Trigonal SnSeHBr from first principles

This crystal was derived from HfSeHBr (R3m) by replacing Hf by Sn.

Method
We optimised the atoms and lattice with plane-wave r2SCAN+D3(BJ) in VASP, keeping the symmetry. We then ran RPA@r2SCAN (VASP) on the result. For comparison we relaxed it with rev-vdW-DF2 (VASP).

Computing times, on virtual CPUs of a shared Intel Xeon server
Method | k-points | One run
r2SCAN+D3(BJ) (VASP) | 12×12×12 | 3.3 min on 1 CPU
rev-vdW-DF2 (VASP) | 12×12×12 | 3 min on 1 CPU
r2SCAN+rVV10 (VASP) | 12×12×12 | 2.9 min on 2 CPUs
HSE06+D3(BJ) (VASP) | 7×7×7 | 16 min on 16 CPUs
RPA@r2SCAN (VASP) | n/a | 32 min on 16 CPUs
One run is the wall time to compute the 4-atom cell from scratch, at fixed geometry with those k-points, plus any analysis of its bands, orbitals and charges, which differs between methods. The RPA's time for a cell covers about twenty starts of its program, on the primitive cell and several k-meshes, which count as one run.

A machine-learned potential finds that this structure, once disturbed, distorts and gains at least 287 meV per atom. The formation energy's elemental references include the Br2 molecule. The RPA's numerical error is about 5 meV per atom in a crystal with a clear gap and 15 in one without, or at times three times that, so it doesn't resolve smaller differences. The Fermi velocity is from interpolated bands, which at times puts it 10 to 20% too low. The density of states is a broadened average over interpolated bands, and can be 20% or more from the value at the Fermi level itself.

Properties
Method | Formation energy (eV/atom) | Volume per atom (Å³) | Density of states at E_F (states/eV per atom) | Mean Fermi velocity (10⁵ m/s)
r2SCAN+D3(BJ) | 0.023 | 19.90 | 0.42 | 3.0
rev-vdW-DF2 | 0.014 | 19.93 | 0.65 | 3.3
RPA@r2SCAN | 0.116 | n/a | n/a | n/a

It has no band gap in r2SCAN+D3(BJ), and the states at the Fermi level are mainly Se p and Br p. VdW-DF2 in the program VASP disagrees on the volume per atom, giving 23.18 Å³.

Stability
At 0 K, vdW-DF2 in the program VASP finds it unstable, with imaginary vibration at the zone centre (down to 407i cm⁻¹). In r2SCAN+D3(BJ) it is unstable against its elements.

Structure
The crystal is trigonal, R3m (No. 160, hexagonal axes), with a = 3.674 Å, c = 20.425 Å. Its sites are H 3a (0, 0, 0.3432); Se 3a (0, 0, 0.5757); Br 3a (0, 0, 0.7693); Sn 3a (0, 0, 0.9931).